Relaxed structures from a DFT study of B on F's site in YOF (R-3m)

They can include metastable forms and reference structures, such as a clean host or a free molecule. Learned potentials proposed many of the starting structures, and made any amorphous part.

A periodic cell (BF43O44Y44, charge +2), relaxed in r2SCAN:
132
Lattice="-1.8981 -1.0959 12.5995 -11.3886 2.1917 -6.2998 3.7962 -10.9587 -6.2998" pbc="T T T"
O -7.609 -8.78 -10.338
O -5.732 -7.718 -8.554
O -7.59 -4.419 -8.567
Y -7.648 -8.802 -8.099
Y -3.809 -8.794 -8.022
Y -5.705 -5.514 -8.013
F -9.493 -3.256 -6.985
F -1.965 -9.859 -6.915
F -7.631 -6.556 -6.902
F -3.829 -6.632 -6.936
F 0.014 -8.799 -5.612
F -1.885 -5.496 -5.615
F -9.569 -5.371 -5.615
F -7.586 -2.133 -5.63
F -9.475 1.108 -5.63
F -3.875 -8.781 -5.379
B -7.244 -8.59 -5.445
F -5.719 -5.586 -5.391
O -6.368 -8.081 -4.7
Y 1.897 -9.867 -4.584
Y 0.04 -6.588 -4.564
Y -3.659 -6.519 -4.628
Y -7.809 -6.231 -4.55
Y -9.563 -3.192 -4.563
Y -7.593 0 -4.556
Y -1.84 -9.897 -4.538
Y -5.667 -3.246 -4.541
O -1.853 -7.669 -4.012
O 1.909 -7.683 -4.012
O -3.749 -4.383 -4.009
O -7.644 -4.198 -3.972
O -9.514 -1.064 -4.013
O -5.687 -1.092 -3.98
O -5.611 -9.801 -2.365
O -3.958 -6.694 -2.441
O -7.483 -6.559 -2.372
O -1.886 -9.865 -2.27
O 1.897 -9.862 -2.302
O 0.001 -6.585 -2.285
O -9.51 -3.27 -2.267
O -5.67 -3.306 -2.276
O -1.886 -3.299 -2.28
O -11.393 -0.006 -2.299
O -7.601 -0.019 -2.279
O -3.802 0 -2.246
Y -9.474 -7.677 -1.757
Y -1.901 -7.697 -1.747
Y 1.882 -7.675 -1.746
Y -3.799 -4.397 -1.742
Y 0.004 -4.389 -1.743
Y -7.581 -4.338 -1.691
Y -9.504 -1.103 -1.739
Y -5.689 -1.102 -1.7
Y -1.892 -1.106 -1.715
Y -5.706 -7.697 -1.553
F -1.982 -5.548 -0.752
F -7.583 -8.77 -0.7
F 0.001 -8.775 -0.679
F -9.431 -5.506 -0.72
F -7.558 -2.225 -0.671
F -3.776 -2.232 -0.695
F 0.022 -2.176 -0.7
F -3.791 -8.763 -0.639
F -5.665 -5.511 -0.647
F -9.464 1.021 -0.597
F -0.003 -10.961 0.717
F -9.463 -7.675 0.675
F -5.706 -7.703 0.71
F -1.9 -7.679 0.694
F -7.564 -4.436 0.704
F -3.788 -4.41 0.695
F -0.057 -4.387 0.653
F -9.418 -1.246 0.699
F -5.648 -1.152 0.692
F -1.909 -1.108 0.68
Y -0.051 -8.756 1.735
Y -1.917 -5.488 1.742
Y -11.384 -2.251 1.732
Y -3.781 -2.219 1.749
Y -0.022 -2.192 1.712
Y -7.607 -8.795 1.765
Y -3.788 -8.791 1.779
Y -9.475 -5.513 1.751
Y -5.676 -5.518 1.784
Y -7.521 -2.332 1.781
Y -9.282 0.706 1.765
O 1.912 -9.823 2.246
O -11.339 -0.018 2.243
O -5.701 -9.869 2.326
O -1.904 -9.867 2.321
O -7.583 -6.612 2.332
O -3.795 -6.607 2.312
O -0.02 -6.558 2.305
O -5.652 -3.355 2.338
O -9.471 -3.335 2.322
O -1.894 -3.3 2.302
O -3.776 -0.019 2.311
O -7.446 -0.174 2.357
O -3.803 -8.791 4.049
O 0.019 -8.782 4.006
O -1.905 -5.492 4.015
O -11.381 -2.183 3.996
O -3.795 -2.207 4.031
O -5.69 -5.528 4.058
O -7.567 -2.268 4.078
Y -11.374 -0.003 4.543
Y -1.888 -9.871 4.593
Y -3.777 -6.595 4.576
Y 0.002 -6.58 4.569
Y -9.489 -3.314 4.588
Y -5.666 -3.332 4.618
Y -1.898 -3.304 4.574
Y -7.531 -0.049 4.63
Y -3.781 -0.016 4.585
F 0.04 -10.963 5.606
F -1.881 -7.687 5.627
F -3.783 -4.405 5.644
F -0.013 -4.373 5.634
F -5.679 -1.098 5.646
F -1.902 -1.098 5.622
F -9.478 -1.04 5.577
F -7.593 -4.493 5.698
F 0.04 -6.597 6.977
F -5.69 -3.283 7.012
F -1.902 -3.282 7.013
F -7.591 -0.008 7.012
Y -1.934 -1.122 8.029
Y -3.77 -4.368 8.051
Y -5.694 -1.094 8.07
O -1.885 -5.5 8.584
O -3.803 -2.191 8.616
O -1.871 -1.092 10.279

A periodic cell (BF43O44Y44, charge +1, atomic moments summing to 0.7 μB), relaxed in r2SCAN:
132
Lattice="-1.8981 -1.0959 12.5995 -11.3886 2.1917 -6.2998 3.7962 -10.9587 -6.2998" pbc="T T T"
O -7.597 -8.754 -10.314
O -5.7 -7.659 -8.589
O -7.591 -4.34 -8.62
Y -5.687 -5.45 -8.066
Y -7.581 -8.763 -8.027
Y -3.796 -8.747 -8.023
F -1.885 -9.84 -6.989
F -3.796 -6.56 -6.992
F -7.556 -6.409 -7.021
F -9.481 -3.322 -6.952
F -3.795 -8.757 -5.617
F 0.007 -8.766 -5.615
F -1.86 -5.519 -5.64
F -5.61 -5.384 -5.623
F -7.592 -2.128 -5.632
F -9.499 1.113 -5.617
F -9.466 -5.507 -5.498
B -8.138 -8.448 -5.362
Y -5.711 -9.853 -4.572
Y -1.899 -9.859 -4.565
Y -3.754 -6.583 -4.57
Y 0.023 -6.597 -4.559
Y -7.376 -6.3 -4.57
Y -9.504 -3.238 -4.568
Y -5.653 -3.191 -4.558
Y -7.613 0.025 -4.561
Y 1.89 -9.869 -4.544
O -8.999 -7.949 -4.457
O -1.882 -7.673 -4.008
O 1.916 -7.686 -4
O -5.665 -7.628 -4.013
O -3.798 -4.394 -3.994
O -7.558 -4.206 -3.989
O -9.506 -1.072 -4.002
O -5.703 -1.044 -3.99
O -1.902 -9.86 -2.289
O 1.908 -9.875 -2.253
O -5.72 -9.838 -2.311
O -3.787 -6.576 -2.289
O 0.012 -6.596 -2.281
O -7.637 -6.53 -2.338
O -9.509 -3.275 -2.293
O -1.895 -3.32 -2.261
O -5.672 -3.249 -2.274
O -11.408 0.014 -2.288
O -7.618 0.024 -2.275
O -3.794 0.027 -2.285
Y -5.692 -7.656 -1.744
Y -1.897 -7.672 -1.743
Y 1.923 -7.665 -1.735
Y -3.799 -4.385 -1.721
Y 0.001 -4.401 -1.722
Y -7.594 -4.322 -1.713
Y -9.514 -1.077 -1.725
Y -5.706 -1.061 -1.717
Y -1.937 -1.118 -1.703
Y -9.442 -7.694 -1.637
F -7.593 -8.764 -0.701
F -3.811 -8.755 -0.693
F 0.019 -8.788 -0.677
F -9.507 -5.482 -0.687
F -5.718 -5.476 -0.71
F -1.895 -5.499 -0.67
F -7.601 -2.171 -0.688
F -3.799 -2.172 -0.679
F -0.007 -2.163 -0.694
F -9.538 1.131 -0.652
F -9.48 -7.668 0.66
F -5.709 -7.666 0.671
F -1.888 -7.684 0.674
F -7.608 -4.372 0.668
F -3.81 -4.378 0.676
F 0 -4.363 0.683
F -9.504 -1.082 0.679
F -5.702 -1.073 0.69
F -1.909 -1.084 0.69
F 0.039 -10.959 0.817
Y -0.068 -8.72 1.647
Y -7.592 -8.764 1.747
Y -3.821 -8.759 1.731
Y -9.487 -5.46 1.736
Y -5.701 -5.469 1.719
Y -1.914 -5.463 1.723
Y -11.378 -2.238 1.735
Y -7.601 -2.169 1.735
Y -3.818 -2.19 1.731
Y -0.012 -2.174 1.734
O -5.702 -9.847 2.298
O -1.91 -9.829 2.279
O -7.597 -6.568 2.274
O -3.8 -6.574 2.271
O -0.024 -6.569 2.269
O -9.484 -3.27 2.285
O -5.722 -3.284 2.269
O -1.908 -3.285 2.28
O -11.408 -0.051 2.296
O -7.613 0.027 2.286
O -3.797 0.005 2.306
O 0.166 -8.855 3.851
O -3.788 -8.763 4.009
O -5.686 -5.471 3.985
O -1.896 -5.495 3.997
O -11.394 -2.207 4.023
O -7.589 -2.161 4.011
O -3.833 -2.213 3.974
Y -1.873 -9.861 4.543
Y -3.795 -6.574 4.546
Y 0.017 -6.584 4.532
Y -1.918 -3.304 4.537
Y -9.484 -3.27 4.571
Y -5.705 -3.286 4.553
Y -11.395 -0.009 4.56
Y -7.604 0.021 4.562
Y -3.801 -0.021 4.561
F 0.007 -10.934 5.631
F -1.806 -7.718 5.551
F -7.606 -4.361 5.598
F -3.816 -4.398 5.611
F -0.009 -4.398 5.602
F -2.043 -1.216 5.593
F -9.504 -1.054 5.599
F -5.666 -1.068 5.641
F 0.002 -6.586 6.983
F -1.928 -3.414 6.99
F -5.719 -3.283 6.965
F -7.602 0.014 6.982
Y -3.826 -4.47 8.046
Y -2.02 -1.417 8.035
Y -5.718 -1.078 8.036
O -1.899 -5.517 8.612
O -3.92 -2.31 8.622
O -1.952 -1.072 10.268

A periodic cell (BF21O22Y22, charge +4), relaxed in HSE06:
66
Lattice="7.5924 -6.5752 0 -7.5924 -2.1917 6.2998 -1.8981 -7.6711 -6.2998" pbc="T T T"
F -0.042 -8.746 -5.681
Y -1.845 -9.796 -4.594
Y 3.797 -13.157 -4.521
Y 1.889 -9.904 -4.547
O 3.771 -10.997 -3.994
O 0.041 -10.937 -4.044
O 1.747 -7.779 -3.985
O -1.916 -7.652 -3.998
O -0.182 -13.232 -2.516
O 5.672 -9.711 -2.445
O -1.871 -9.845 -2.334
O 3.725 -6.659 -2.308
O -3.823 -6.555 -2.259
O -0.012 -6.576 -2.297
O 1.866 -9.888 -2.241
O -5.656 -9.8 -2.233
Y -0.057 -10.985 -1.821
Y 3.779 -10.929 -1.753
Y -1.909 -7.654 -1.802
Y -5.748 -7.632 -1.766
Y 0.035 -4.403 -1.814
Y -3.757 -10.896 -1.728
Y 1.838 -7.699 -1.712
Y 5.71 -7.65 -1.669
F -5.657 -12.06 -0.652
F -1.845 -12.068 -0.676
F 1.665 -12.111 -0.695
F -1.848 -5.45 -0.671
F 1.893 -5.429 -0.712
F 0.051 -2.334 -0.723
F 3.789 -8.829 -0.575
F -0.129 -8.715 -0.551
F -7.561 -8.644 -0.646
F -3.626 -8.703 -0.542
F -1.969 -14.285 0.646
F 5.747 -7.597 0.606
F 3.845 -4.406 0.629
F -3.858 -4.624 0.704
F -3.695 -10.961 0.797
F -5.603 -7.613 0.822
F 1.839 -7.563 0.79
F 0.042 -4.478 0.84
F -0.109 -10.937 0.901
Y 2.041 -5.369 1.617
Y -1.94 -12.252 1.667
Y -4.096 -8.967 1.701
Y 0.315 -8.916 1.702
Y -7.647 -8.808 1.727
Y -5.824 -5.47 1.652
Y -1.91 -5.108 1.657
Y 3.842 -8.653 1.766
O -0.712 -6.97 2.127
O -1.89 -9.05 2.153
B -1.903 -7.668 2.194
O -3.104 -6.983 2.155
O 2.077 -9.923 2.287
O -7.64 -6.627 2.264
O 3.818 -6.525 2.294
O -1.894 -3.092 2.277
O -5.54 -5.598 3.827
O -1.885 -5.365 3.95
O 0.111 -8.828 3.99
Y -3.733 -6.601 4.593
Y -0.028 -6.601 4.598
Y -5.596 -3.331 4.575
F -1.894 -7.66 5.494

A periodic cell (BF21O22Y22, charge +3, net moment 1 μB), relaxed in HSE06:
66
Lattice="7.5924 -6.5752 0 -7.5924 -2.1917 6.2998 -1.8981 -7.6711 -6.2998" pbc="T T T"
F -0.041 -8.743 -5.683
Y 1.881 -9.896 -4.564
Y -1.866 -9.802 -4.616
Y 3.794 -13.147 -4.535
O 0.024 -10.935 -4.055
O 3.774 -10.985 -4.003
O 1.762 -7.764 -4.006
O -1.922 -7.649 -4.017
O -0.19 -13.233 -2.523
O -1.876 -9.837 -2.355
O 5.676 -9.701 -2.443
O 1.854 -9.895 -2.26
O -5.654 -9.793 -2.253
O 3.689 -6.685 -2.292
O -0.02 -6.574 -2.318
O -3.833 -6.548 -2.26
Y -0.072 -10.998 -1.836
Y 3.787 -10.912 -1.764
Y -5.773 -7.626 -1.782
Y -1.916 -7.648 -1.817
Y 0.049 -4.393 -1.819
Y -3.759 -10.886 -1.739
Y 1.825 -7.705 -1.727
Y 5.716 -7.571 -1.73
F 1.653 -12.111 -0.705
F -1.85 -12.048 -0.685
F -7.553 -8.644 -0.652
F -1.844 -5.456 -0.691
F 1.879 -5.442 -0.721
F 0.084 -2.347 -0.727
F -5.64 -12.037 -0.65
F 3.748 -8.846 -0.58
F -3.611 -8.705 -0.555
F -0.141 -8.71 -0.569
F 5.741 -7.643 0.596
F 3.806 -4.381 0.638
F -1.932 -14.254 0.662
F -3.852 -4.64 0.68
F -3.689 -10.954 0.792
F -5.594 -7.611 0.8
F 1.827 -7.564 0.78
F 0.034 -4.487 0.823
F -0.1 -10.936 0.88
Y 2.024 -5.375 1.606
Y -1.928 -12.228 1.666
Y -4.049 -8.941 1.695
Y 0.273 -8.9 1.697
Y -7.64 -8.798 1.708
Y 3.844 -8.664 1.743
Y -5.802 -5.467 1.652
Y -1.908 -5.171 1.656
O -1.886 -9.092 2.214
O -3.126 -6.975 2.199
O -0.682 -6.964 2.184
O 2.069 -9.92 2.263
O -7.622 -6.613 2.264
O 3.815 -6.526 2.276
O -1.901 -3.123 2.259
B -1.897 -7.674 2.57
O -5.518 -5.601 3.823
O 0.158 -8.857 4.005
O -1.884 -5.325 3.961
Y -3.663 -6.648 4.543
Y -0.092 -6.64 4.543
Y -5.576 -3.354 4.559
F -1.893 -7.651 5.691

A periodic cell (BF21O22Y22, charge +2), relaxed in HSE06:
66
Lattice="7.5924 -6.5752 0 -7.5924 -2.1917 6.2998 -1.8981 -7.6711 -6.2998" pbc="T T T"
F -0.022 -8.712 -5.654
Y 1.903 -9.884 -4.553
Y -1.837 -9.726 -4.557
Y 3.842 -13.16 -4.529
O 3.777 -10.993 -3.987
O 0.032 -10.925 -4.033
O 1.86 -7.753 -3.981
O -1.858 -7.625 -3.952
O -0.175 -13.222 -2.494
O 1.897 -9.898 -2.263
O -5.754 -9.822 -2.294
O -1.868 -9.844 -2.29
O -3.79 -6.595 -2.271
O 0.022 -6.574 -2.275
O 5.686 -9.961 -2.213
Y -0.036 -10.979 -1.788
Y -5.73 -7.666 -1.766
Y 0.048 -4.417 -1.777
Y 3.777 -10.995 -1.74
Y -3.802 -10.859 -1.711
Y -1.879 -7.662 -1.686
Y 1.891 -7.691 -1.744
Y 5.704 -7.72 -1.739
F 0.096 -2.26 -0.769
F -5.733 -12.061 -0.704
F -1.878 -12.076 -0.678
F 1.808 -12.148 -0.737
F -3.819 -8.765 -0.674
F 0.005 -8.782 -0.66
F -7.562 -8.649 -0.657
F 1.923 -5.456 -0.693
F 3.755 -8.703 -0.621
F -1.869 -5.555 -0.564
F 5.792 -7.569 0.606
F 3.828 -4.386 0.634
F -1.93 -14.289 0.654
F -3.811 -11.032 0.658
F 0.016 -11.035 0.661
F -3.843 -4.385 0.715
F -5.581 -7.655 0.849
F 0.037 -4.352 0.788
F 1.766 -7.576 0.854
B -1.937 -7.402 1.535
Y -5.779 -5.486 1.647
Y 2.016 -5.38 1.629
Y -3.793 -9.007 1.705
Y -0.038 -8.986 1.691
Y -7.56 -8.779 1.748
Y 3.701 -8.65 1.746
Y -1.905 -4.954 1.693
Y -1.924 -12.169 1.762
O -3.143 -6.803 1.984
O -0.73 -6.83 1.97
O 1.905 -9.923 2.271
O -7.604 -6.587 2.29
O 3.815 -6.512 2.283
O -1.923 -2.955 2.309
O -1.895 -10.078 2.355
O -5.53 -5.601 3.827
O -3.799 -8.753 3.95
O -1.89 -5.313 3.934
O 0.027 -8.739 3.965
Y -5.673 -3.314 4.52
Y -3.699 -6.582 4.554
Y -0.06 -6.579 4.603
F -1.901 -7.619 5.532

A periodic cell (BF21O22Y22, charge +1, net moment 1 μB), relaxed in HSE06:
66
Lattice="7.5924 -6.5752 0 -7.5924 -2.1917 6.2998 -1.8981 -7.6711 -6.2998" pbc="T T T"
F -0.031 -8.783 -5.635
Y 3.818 -13.162 -4.523
Y 1.858 -9.944 -4.517
Y -1.844 -9.776 -4.538
O 0.007 -10.982 -3.973
O 3.782 -10.989 -3.965
O 1.779 -7.798 -3.958
O -1.888 -7.636 -3.976
O 0.008 -13.163 -2.282
O -1.864 -9.837 -2.277
O 5.704 -9.835 -2.341
O 0.01 -6.557 -2.29
O 1.88 -9.888 -2.22
O -3.782 -6.588 -2.244
Y 5.707 -7.677 -1.757
Y 0.042 -4.37 -1.797
Y -0.015 -10.978 -1.721
Y 3.823 -10.956 -1.723
Y -3.808 -10.931 -1.748
Y -5.691 -7.701 -1.729
Y 1.855 -7.689 -1.693
Y -1.892 -7.649 -1.703
F 0.062 -2.221 -0.799
F -5.723 -12.085 -0.686
F -1.923 -12.058 -0.705
F 1.926 -12.102 -0.659
F -3.91 -8.901 -0.731
F -7.585 -8.776 -0.685
F 3.823 -8.77 -0.681
F 1.906 -5.457 -0.679
F -1.811 -5.311 -0.741
F -0.084 -8.684 -0.584
F 5.755 -7.632 0.635
F -1.907 -14.248 0.685
F -3.84 -11.084 0.703
F 0.01 -10.976 0.666
F 1.923 -7.664 0.694
F 3.814 -4.41 0.666
F 0.096 -4.278 0.693
F -5.673 -7.726 0.777
F -3.758 -4.382 0.768
B -2.647 -7.241 0.967
Y -1.899 -12.095 1.735
Y -7.605 -8.773 1.741
Y 3.787 -8.745 1.729
Y -5.738 -5.447 1.651
Y -1.658 -5.208 1.725
Y -3.919 -9.098 1.757
Y -0.011 -8.758 1.753
Y 1.942 -5.49 1.756
O -3.458 -6.772 1.936
O -1.907 -9.881 2.253
O 1.855 -9.872 2.261
O -7.583 -6.561 2.267
O 3.825 -6.574 2.309
O 0.028 -6.547 2.269
O -1.855 -3.122 2.312
O -5.532 -5.566 3.852
O -1.922 -5.451 3.947
O -3.842 -8.772 3.977
O -0.002 -8.753 3.989
O -3.843 -2.222 3.966
Y -5.682 -3.314 4.523
Y -3.739 -6.603 4.627
Y 0.006 -6.578 4.552
F -1.891 -7.649 5.581

A periodic cell (BF21O22Y22, net moment 2 μB), relaxed in HSE06:
66
Lattice="7.5924 -6.5752 0 -7.5924 -2.1917 6.2998 -1.8981 -7.6711 -6.2998" pbc="T T T"
F -0.029 -8.789 -5.624
Y 3.819 -13.165 -4.532
Y 1.876 -9.933 -4.525
Y -1.853 -9.78 -4.509
O 0.017 -10.966 -3.963
O 3.79 -10.989 -3.97
O 1.799 -7.785 -3.962
O -1.897 -7.641 -3.959
O 0.037 -13.149 -2.265
O 5.711 -9.855 -2.332
O -1.867 -9.84 -2.258
O -3.801 -6.581 -2.273
O 0.007 -6.571 -2.273
O 1.894 -9.883 -2.223
Y -3.812 -10.949 -1.76
Y 5.707 -7.695 -1.75
Y 0.057 -4.373 -1.792
Y -0.005 -10.967 -1.707
Y 3.829 -10.969 -1.714
Y -5.68 -7.703 -1.716
Y 1.864 -7.685 -1.7
Y -1.941 -7.625 -1.617
F -3.917 -8.945 -0.755
F -1.766 -5.294 -0.752
F 0.055 -2.214 -0.794
F -5.71 -12.076 -0.708
F -1.922 -12.072 -0.706
F 1.939 -12.089 -0.662
F -7.609 -8.799 -0.706
F 3.827 -8.76 -0.691
F 1.924 -5.452 -0.7
F -0.078 -8.699 -0.586
F 5.759 -7.638 0.639
F -1.895 -14.262 0.686
F -3.829 -11.08 0.703
F 0.001 -10.999 0.655
F -5.725 -7.754 0.721
F 1.926 -7.652 0.676
F 3.819 -4.393 0.659
F -3.756 -4.333 0.729
F 0.108 -4.28 0.702
B -2.725 -7.191 0.98
Y -1.88 -12.111 1.74
Y -3.868 -9.06 1.748
Y 3.768 -8.756 1.727
Y -0.097 -8.711 1.75
Y -5.682 -5.473 1.657
Y -1.656 -5.272 1.717
Y -7.603 -8.79 1.762
Y 1.969 -5.471 1.753
O -3.624 -6.684 2.025
O -1.902 -9.949 2.274
O 1.841 -9.867 2.252
O -7.564 -6.581 2.277
O 3.828 -6.579 2.304
O 0.101 -6.518 2.294
O -1.864 -3.145 2.31
O -5.558 -5.536 3.878
O -1.887 -5.464 3.948
O -3.821 -8.793 3.98
O -0.029 -8.747 3.983
O -3.852 -2.224 3.956
Y -3.726 -6.608 4.527
Y -5.698 -3.309 4.5
Y 0.026 -6.575 4.555
F -1.897 -7.646 5.58

A periodic cell (BF21O22Y22, charge -1, net moment 1 μB), relaxed in HSE06:
66
Lattice="7.5924 -6.5752 0 -7.5924 -2.1917 6.2998 -1.8981 -7.6711 -6.2998" pbc="T T T"
F -0.049 -8.798 -5.635
Y 3.823 -13.167 -4.514
Y 1.873 -9.918 -4.53
Y -1.871 -9.773 -4.482
O 0.014 -10.952 -3.954
O 3.791 -10.99 -3.966
O 1.763 -7.779 -3.966
O -1.903 -7.642 -3.959
O 0.051 -13.132 -2.255
O 5.712 -9.844 -2.344
O -1.882 -9.853 -2.235
O 1.901 -9.878 -2.235
O -3.804 -6.578 -2.247
O 0.006 -6.562 -2.245
Y -3.828 -10.956 -1.778
Y 5.706 -7.699 -1.752
Y 0.055 -4.376 -1.792
Y -0.007 -10.955 -1.702
Y 3.833 -10.961 -1.72
Y -5.69 -7.706 -1.72
Y 1.865 -7.677 -1.714
Y -1.96 -7.626 -1.489
F -4.012 -8.969 -0.813
F -1.794 -5.214 -0.783
F 0.051 -2.22 -0.809
F -5.72 -12.075 -0.721
F -1.913 -12.081 -0.698
F 1.935 -12.074 -0.668
F -7.615 -8.796 -0.703
F 3.83 -8.774 -0.687
F 1.94 -5.433 -0.709
F -0.032 -8.739 -0.611
F 5.759 -7.627 0.634
F -1.9 -14.263 0.699
F -3.831 -11.079 0.699
F -0.009 -11.018 0.654
F -5.73 -7.719 0.715
F 1.924 -7.627 0.664
F 3.822 -4.382 0.683
F -3.783 -4.349 0.728
F 0.115 -4.283 0.705
B -2.539 -7.299 0.961
Y -1.877 -12.107 1.742
Y -3.835 -9.042 1.741
Y 3.741 -8.765 1.723
Y -0.168 -8.664 1.718
Y -5.661 -5.486 1.651
Y -1.643 -5.31 1.728
Y -7.616 -8.796 1.784
Y 1.979 -5.454 1.755
O -3.513 -6.735 2.025
O 1.822 -9.878 2.23
O -1.903 -9.971 2.299
O -7.566 -6.587 2.282
O 3.83 -6.579 2.308
O 0.138 -6.495 2.335
O -1.893 -3.113 2.307
O -5.546 -5.542 3.855
O -3.897 -2.232 3.935
O -3.814 -8.805 4.001
O -0.045 -8.736 3.973
O -1.866 -5.468 3.978
Y -3.708 -6.619 4.472
Y -5.72 -3.312 4.467
Y 0.038 -6.569 4.566
F -1.902 -7.639 5.583

A periodic cell (BF21O22Y22, charge -2, net moment 2 μB), relaxed in HSE06:
66
Lattice="7.5924 -6.5752 0 -7.5924 -2.1917 6.2998 -1.8981 -7.6711 -6.2998" pbc="T T T"
F 0.021 -8.789 -5.644
Y 3.811 -13.168 -4.572
Y -1.907 -9.874 -4.564
Y 1.923 -9.856 -4.568
O -1.89 -7.682 -4.107
O 3.817 -10.987 -4.025
O 0.014 -10.945 -4.011
O 1.866 -7.697 -3.995
O 0.054 -13.122 -2.256
O -1.877 -9.874 -2.315
O 1.955 -9.9 -2.347
O 5.692 -9.867 -2.299
O -3.791 -6.587 -2.322
O 0.009 -6.575 -2.315
Y -3.803 -10.947 -1.763
Y 1.904 -7.685 -1.763
Y 3.823 -10.98 -1.748
Y 0.026 -10.942 -1.745
Y -5.678 -7.681 -1.742
Y -1.886 -7.684 -1.723
Y 5.686 -7.672 -1.748
Y -0.026 -4.395 -1.728
F -3.948 -8.864 -0.805
F 0.188 -8.855 -0.794
F -1.896 -5.35 -0.775
F -5.689 -12.046 -0.706
F -1.905 -12.045 -0.71
F 1.932 -12.04 -0.671
F -7.584 -8.764 -0.687
F 3.777 -8.78 -0.707
F 1.894 -5.483 -0.682
F -0.043 -2.177 -0.666
F -1.878 -14.234 0.67
F -3.799 -10.974 0.695
F -0.021 -10.978 0.672
F -5.704 -7.67 0.689
B -1.902 -7.672 0.704
F 1.916 -7.657 0.703
F 5.647 -7.675 0.674
F -3.783 -4.368 0.693
F 0.006 -4.371 0.695
F 3.802 -4.372 0.687
Y -1.896 -12.056 1.742
Y -7.578 -8.776 1.736
Y 3.774 -8.787 1.739
Y -3.717 -8.707 1.75
Y -0.084 -8.704 1.746
Y -1.907 -5.568 1.766
Y -5.726 -5.457 1.757
Y 1.919 -5.468 1.758
O 1.894 -9.881 2.301
O -7.599 -6.586 2.304
O 3.808 -6.574 2.297
O -1.904 -3.234 2.317
O -1.9 -9.979 2.366
O -3.934 -6.491 2.388
O 0.125 -6.488 2.386
O -3.794 -8.753 4.033
O -0.014 -8.748 4.037
O -1.905 -5.486 4.033
O -3.856 -2.206 3.97
O -5.757 -5.456 4.06
Y -5.723 -3.281 4.544
Y -3.819 -6.561 4.562
Y 0.01 -6.554 4.564
F -1.899 -7.66 5.631

A periodic cell (BF21O22Y22, charge -3, net moment 1 μB), relaxed in HSE06:
66
Lattice="7.5924 -6.5752 0 -7.5924 -2.1917 6.2998 -1.8981 -7.6711 -6.2998" pbc="T T T"
F 0.009 -8.798 -5.653
Y 3.819 -13.175 -4.559
Y 1.927 -9.855 -4.571
Y -1.908 -9.869 -4.547
O -1.891 -7.685 -4.09
O 3.824 -10.992 -4.025
O 0.017 -10.943 -4.005
O 1.833 -7.713 -4.001
O 1.971 -9.906 -2.357
O -1.874 -9.882 -2.296
O 5.689 -9.856 -2.31
O -3.793 -6.585 -2.316
O 0.013 -6.563 -2.305
O 0.078 -13.117 -2.239
Y -3.806 -10.972 -1.787
Y 3.825 -10.981 -1.75
Y 1.907 -7.676 -1.776
Y 5.682 -7.652 -1.775
Y 0.032 -10.947 -1.746
Y -5.668 -7.686 -1.736
Y -0.023 -4.387 -1.725
Y -1.884 -7.679 -1.612
F -3.98 -8.923 -0.809
F 0.232 -8.895 -0.799
F -1.889 -5.3 -0.778
F -1.901 -12.059 -0.711
F -5.694 -12.049 -0.708
F 1.936 -12.03 -0.667
F -7.588 -8.768 -0.684
F 3.784 -8.783 -0.711
F 1.902 -5.472 -0.679
F -0.067 -2.173 -0.657
F -1.876 -14.24 0.679
F -3.802 -11 0.689
F -0.024 -10.992 0.665
F -5.723 -7.668 0.679
F 5.643 -7.663 0.672
B -1.908 -7.643 0.697
F 1.939 -7.647 0.688
F -3.79 -4.364 0.683
F 0.028 -4.364 0.697
F 3.805 -4.371 0.698
Y -1.897 -12.047 1.739
Y 3.774 -8.792 1.74
Y -3.707 -8.662 1.704
Y -0.098 -8.663 1.706
Y -1.909 -5.639 1.696
Y -7.59 -8.781 1.754
Y -5.727 -5.454 1.763
Y 1.923 -5.469 1.764
O -1.902 -9.98 2.346
O 1.912 -9.889 2.292
O -7.603 -6.585 2.307
O 3.814 -6.575 2.304
O -1.902 -3.217 2.306
O -3.978 -6.482 2.425
O 0.17 -6.484 2.419
O -3.803 -8.758 4.04
O -0.016 -8.751 4.045
O -1.904 -5.492 4.03
O -3.865 -2.211 3.963
O -5.777 -5.44 4.079
Y -5.736 -3.273 4.53
Y -3.811 -6.565 4.555
Y 0 -6.56 4.556
F -1.902 -7.655 5.641

A periodic cell (BF21O22Y22, charge -4), relaxed in HSE06:
66
Lattice="7.5924 -6.5752 0 -7.5924 -2.1917 6.2998 -1.8981 -7.6711 -6.2998" pbc="T T T"
F 0.002 -8.8 -5.661
Y 1.927 -9.86 -4.573
Y 3.829 -13.182 -4.544
Y -1.909 -9.855 -4.537
O -1.89 -7.685 -4.093
O 3.826 -10.995 -4.027
O 0.024 -10.942 -4.005
O 1.819 -7.734 -4.006
O 1.978 -9.912 -2.358
O -1.872 -9.912 -2.303
O 5.691 -9.874 -2.308
O -3.807 -6.576 -2.31
O 0.032 -6.551 -2.301
O 0.079 -13.111 -2.238
Y -3.805 -10.971 -1.793
Y 1.917 -7.666 -1.79
Y 5.682 -7.653 -1.772
Y 3.83 -10.984 -1.748
Y 0.027 -10.944 -1.743
Y -5.673 -7.68 -1.733
Y -0.022 -4.389 -1.723
Y -1.88 -7.689 -1.507
F -4.01 -8.921 -0.822
F 0.262 -8.892 -0.812
F -1.888 -5.241 -0.768
F -1.893 -12.072 -0.706
F -5.706 -12.048 -0.708
F 1.931 -12.031 -0.663
F -7.592 -8.766 -0.684
F 3.79 -8.783 -0.713
F 1.91 -5.461 -0.671
F -0.073 -2.172 -0.657
F -1.876 -14.247 0.682
F -3.803 -11.017 0.675
F -0.021 -11.003 0.659
F -5.738 -7.669 0.677
B -1.903 -7.663 0.694
F 5.64 -7.653 0.676
F 1.954 -7.64 0.68
F 3.813 -4.371 0.7
F -3.805 -4.35 0.676
F 0.044 -4.344 0.7
Y -3.648 -8.67 1.648
Y -1.894 -12.048 1.744
Y 3.763 -8.788 1.742
Y -0.154 -8.667 1.651
Y -1.906 -5.651 1.656
Y -7.593 -8.79 1.767
Y -5.722 -5.459 1.765
Y 1.919 -5.471 1.762
O 1.919 -9.902 2.291
O -7.603 -6.588 2.305
O 3.812 -6.572 2.307
O -1.909 -3.182 2.306
O -1.906 -10.024 2.397
O -3.973 -6.467 2.422
O 0.172 -6.466 2.423
O -3.803 -8.754 4.047
O -1.903 -5.48 4.045
O -3.879 -2.209 3.963
O -0.018 -8.75 4.052
O -5.781 -5.441 4.079
Y -3.803 -6.568 4.54
Y -0.009 -6.568 4.545
Y -5.749 -3.271 4.518
F -1.902 -7.652 5.646
